Relaxed structures: MnPtCu2

In MnPtCu2 at 2.5 GPa, every Cu atom was replaced by Ni, Zn, Rh or Ag. Each began in the structure of MnPtCu2, and the atoms and the lattice relaxed at 2.5 GPa within its symmetry.

MnPtCu2 (P4/mmm), at 2.5 GPa, spin-polarized, relaxed in r2SCAN (our DFT code):
{"group": "P4/mmm", "cell": {"a": 3.74, "c": 3.741}, "sites": [["Cu", "2e", 0, 0.5, 0.5], ["Mn", "1a", 0, 0, 0], ["Pt", "1c", 0.5, 0.5, 0]]}

MnPtCu2 (P4/mmm), at 2.5 GPa, spin-polarized, relaxed in BEEF-vdW (VASP):
{"group": "P4/mmm", "cell": {"a": 3.794, "c": 3.795}, "sites": [["Cu", "2e", 0, 0.5, 0.5], ["Mn", "1a", 0, 0, 0], ["Pt", "1c", 0.5, 0.5, 0]]}

MnPtCu2 (P4/mmm), at 2.5 GPa, spin-polarized, relaxed in HSE06 (our DFT code):
{"group": "P4/mmm", "cell": {"a": 3.769, "c": 3.792}, "sites": [["Cu", "2e", 0, 0.5, 0.5], ["Mn", "1a", 0, 0, 0], ["Pt", "1c", 0.5, 0.5, 0]]}

MnPtNi2 (P4/mmm), at 2.5 GPa, spin-polarized, relaxed in r2SCAN (our DFT code):
{"group": "P4/mmm", "cell": {"a": 3.674, "c": 3.672}, "sites": [["Mn", "1a", 0, 0, 0], ["Ni", "2e", 0, 0.5, 0.5], ["Pt", "1c", 0.5, 0.5, 0]]}

MnPtNi2 (P4/mmm), at 2.5 GPa, spin-polarized, relaxed in PBEsol (our DFT code):
{"group": "P4/mmm", "cell": {"a": 3.632, "c": 3.627}, "sites": [["Mn", "1a", 0, 0, 0], ["Ni", "2e", 0, 0.5, 0.5], ["Pt", "1c", 0.5, 0.5, 0]]}

MnPtNi2 (P4/mmm), at 2.5 GPa, spin-polarized, relaxed in BEEF-vdW (VASP):
{"group": "P4/mmm", "cell": {"a": 3.707, "c": 3.714}, "sites": [["Mn", "1a", 0, 0, 0], ["Ni", "2e", 0, 0.5, 0.5], ["Pt", "1c", 0.5, 0.5, 0]]}

MnPtNi2 (P4/mmm), at 2.5 GPa, spin-polarized, relaxed in HSE06 (our DFT code):
{"group": "P4/mmm", "cell": {"a": 3.671, "c": 3.895}, "sites": [["Mn", "1a", 0, 0, 0], ["Ni", "2e", 0, 0.5, 0.5], ["Pt", "1c", 0.5, 0.5, 0]]}

MnPtZn2 (P4/mmm), at 2.5 GPa, spin-polarized, relaxed in r2SCAN (our DFT code):
{"group": "P4/mmm", "cell": {"a": 3.787, "c": 3.905}, "sites": [["Mn", "1a", 0, 0, 0], ["Pt", "1c", 0.5, 0.5, 0], ["Zn", "2e", 0, 0.5, 0.5]]}

MnPtZn2 (P4/mmm), at 2.5 GPa, spin-polarized, relaxed in PBEsol (our DFT code):
{"group": "P4/mmm", "cell": {"a": 3.772, "c": 3.788}, "sites": [["Mn", "1a", 0, 0, 0], ["Pt", "1c", 0.5, 0.5, 0], ["Zn", "2e", 0, 0.5, 0.5]]}

MnPtZn2 (P4/mmm), at 2.5 GPa, spin-polarized, relaxed in BEEF-vdW (VASP):
{"group": "P4/mmm", "cell": {"a": 3.852, "c": 3.91}, "sites": [["Mn", "1a", 0, 0, 0], ["Pt", "1c", 0.5, 0.5, 0], ["Zn", "2e", 0, 0.5, 0.5]]}

MnPtZn2 (P4/mmm), at 2.5 GPa, spin-polarized, relaxed in HSE06 (our DFT code):
{"group": "P4/mmm", "cell": {"a": 3.833, "c": 3.973}, "sites": [["Mn", "1a", 0, 0, 0], ["Pt", "1c", 0.5, 0.5, 0], ["Zn", "2e", 0, 0.5, 0.5]]}

MnPtRh2 (P4/mmm), at 2.5 GPa, spin-polarized, relaxed in r2SCAN (our DFT code):
{"group": "P4/mmm", "cell": {"a": 3.828, "c": 3.824}, "sites": [["Mn", "1a", 0, 0, 0], ["Pt", "1c", 0.5, 0.5, 0], ["Rh", "2e", 0, 0.5, 0.5]]}

MnPtRh2 (P4/mmm), at 2.5 GPa, spin-polarized, relaxed in PBEsol (our DFT code):
{"group": "P4/mmm", "cell": {"a": 3.782, "c": 3.756}, "sites": [["Mn", "1a", 0, 0, 0], ["Pt", "1c", 0.5, 0.5, 0], ["Rh", "2e", 0, 0.5, 0.5]]}

MnPtRh2 (P4/mmm), at 2.5 GPa, spin-polarized, relaxed in BEEF-vdW (VASP):
{"group": "P4/mmm", "cell": {"a": 3.863, "c": 3.839}, "sites": [["Mn", "1a", 0, 0, 0], ["Pt", "1c", 0.5, 0.5, 0], ["Rh", "2e", 0, 0.5, 0.5]]}

MnPtRh2 (P4/mmm), at 2.5 GPa, spin-polarized, relaxed in HSE06 (our DFT code):
{"group": "P4/mmm", "cell": {"a": 3.845, "c": 3.822}, "sites": [["Mn", "1a", 0, 0, 0], ["Pt", "1c", 0.5, 0.5, 0], ["Rh", "2e", 0, 0.5, 0.5]]}

MnPtAg2 (P4/mmm), at 2.5 GPa, spin-polarized, relaxed in r2SCAN (our DFT code):
{"group": "P4/mmm", "cell": {"a": 3.902, "c": 4.165}, "sites": [["Ag", "2e", 0, 0.5, 0.5], ["Mn", "1a", 0, 0, 0], ["Pt", "1c", 0.5, 0.5, 0]]}

MnPtAg2 (P4/mmm), at 2.5 GPa, spin-polarized, relaxed in PBEsol (our DFT code):
{"group": "P4/mmm", "cell": {"a": 3.874, "c": 4.086}, "sites": [["Ag", "2e", 0, 0.5, 0.5], ["Mn", "1a", 0, 0, 0], ["Pt", "1c", 0.5, 0.5, 0]]}

MnPtAg2 (P4/mmm), at 2.5 GPa, spin-polarized, relaxed in BEEF-vdW (VASP):
{"group": "P4/mmm", "cell": {"a": 3.959, "c": 4.245}, "sites": [["Ag", "2e", 0, 0.5, 0.5], ["Mn", "1a", 0, 0, 0], ["Pt", "1c", 0.5, 0.5, 0]]}

MnPtAg2 (P4/mmm), at 2.5 GPa, spin-polarized, relaxed in HSE06 (our DFT code):
{"group": "P4/mmm", "cell": {"a": 3.937, "c": 4.164}, "sites": [["Ag", "2e", 0, 0.5, 0.5], ["Mn", "1a", 0, 0, 0], ["Pt", "1c", 0.5, 0.5, 0]]}
